NdPrCo10 (Pmmm)

The starting structure is Materials Project mp-1219752.

VASP relaxed the atoms and the lattice in PBE, with PBE PAW potentials (Co, Pr_3, Nd_3), a 520 eV cutoff, Gaussian smearing of 0.1 eV and 7×5×3 k-points along the computed cell's own vectors. The spins are collinear and spin–orbit coupling is left out, so no moment has an orbital part. An atom's moment is the part within a sphere round it, so the atoms' moments needn't add up to the cell's. In a test, such moments on V to Ni lay typically 0.2 to 0.4 μB from measured ordered moments. In a test, a search of spin orders like the one below ended with antiparallel spins for three in four known antiferromagnets, and with parallel ones for seven in eight ferromagnets.

Computing times, on virtual CPUs of a shared server
Method | k-points | Work | Runs | Total CPU time
PBE (VASP) | 7×5×3 | 1 cell of 12 atoms, relaxed | 5 | 4.5 h
A total includes any relaxation, mostly from another method's geometry, and further runs for band edges, spin states, other properties or references, whose cells and meshes can differ.

The 4f electrons of Pr are frozen in the core, as in Pr³⁺, so no computed moment includes theirs. By Hund's rules the free ion has 3.2 μB, from spin and orbit together, and a crystal's field can lower that. The 4f electrons of Nd are frozen in the core, as in Nd³⁺, so no computed moment includes theirs. By Hund's rules the free ion has 3.27 μB, from spin and orbit together, and a crystal's field can lower that. The PBE formation energy is against the pure elements, each relaxed by the same method, and has no fitted corrections. In a test on known compounds, such values lay typically 0.05 eV per atom from measured enthalpies, and over 0.18 in one case of ten. It doesn't show whether the crystal is stable against other compounds.

The crystal is orthorhombic, Pmmm (No. 47), with a = 3.932 Å, b = 5.027 Å, c = 8.713 Å. These and the sites are of the conventional cell, and the computed one has 12 atoms.

Element | Site | Position | Spin moment in PBE, without the 4f electrons of Pr and Nd (μB)
Co | 2r | 0, 1/2, 0.3316 | 1.54
Co | 2q | 0, 0, 0.1653 | 1.55
Co | 1h | 1/2, 1/2, 1/2 | 1.53
Co | 1b | 1/2, 0, 0 | 1.54
Co | 4v | 1/2, 0.2506, 0.2490 | 1.54
Pr | 1c | 0, 0, 1/2 | −0.23
Nd | 1e | 0, 1/2, 0 | −0.24

Property | Method and value
Net spin moment of the 12-atom cell, without the 4f electrons of Pr and Nd | PBE gives 14.31 μB
Formation energy | PBE gives −0.024 eV/atom
Volume | PBE gives 14.35 Å³ per atom

In PBE the state given has parallel spins, and no gap or one of under 0.1 eV. Its spins started with sizes of 2.5 μB on Co. The crystal was first relaxed from a start with parallel spins, and two other patterns of signs were then tried at that geometry. The first state is the one given. The nearest other had antiparallel spins that cancel, and lay 37 meV per atom of Co above it. An order that wasn't tried may lie lower. The relaxation kept the symmetry of the atoms and their starting spins. Any distortions of under 0.02 Å were then averaged out.